Relaxed structures: BaSe

In BaSe, a fraction x of the Ba atoms was replaced by Pb. Every composition used one cell of 8 atoms with 4 of these sites, and the atoms and the lattice relaxed.

Ba3PbSe4 (Pm-3m), unstable to distortion according to a learned potential, relaxed in LDA (Quantum ESPRESSO):
{"group": "Pm-3m", "cell": {"a": 6.394}, "sites": [["Ba", "3c", 0, 0.5, 0.5], ["Pb", "1a", 0, 0, 0], ["Se", "1b", 0.5, 0.5, 0.5], ["Se", "3d", 0, 0, 0.5]]}

BaPbSe2 (P4/mmm), relaxed in LDA (Quantum ESPRESSO):
{"group": "P4/mmm", "cell": {"a": 4.445, "c": 6.282}, "sites": [["Ba", "1d", 0.5, 0.5, 0.5], ["Pb", "1a", 0, 0, 0], ["Se", "1b", 0, 0, 0.5], ["Se", "1c", 0.5, 0.5, 0]]}

BaPb3Se4 (Pm-3m), relaxed in LDA (Quantum ESPRESSO):
{"group": "Pm-3m", "cell": {"a": 6.166}, "sites": [["Ba", "1b", 0.5, 0.5, 0.5], ["Pb", "3d", 0, 0, 0.5], ["Se", "1a", 0, 0, 0], ["Se", "3c", 0, 0.5, 0.5]]}
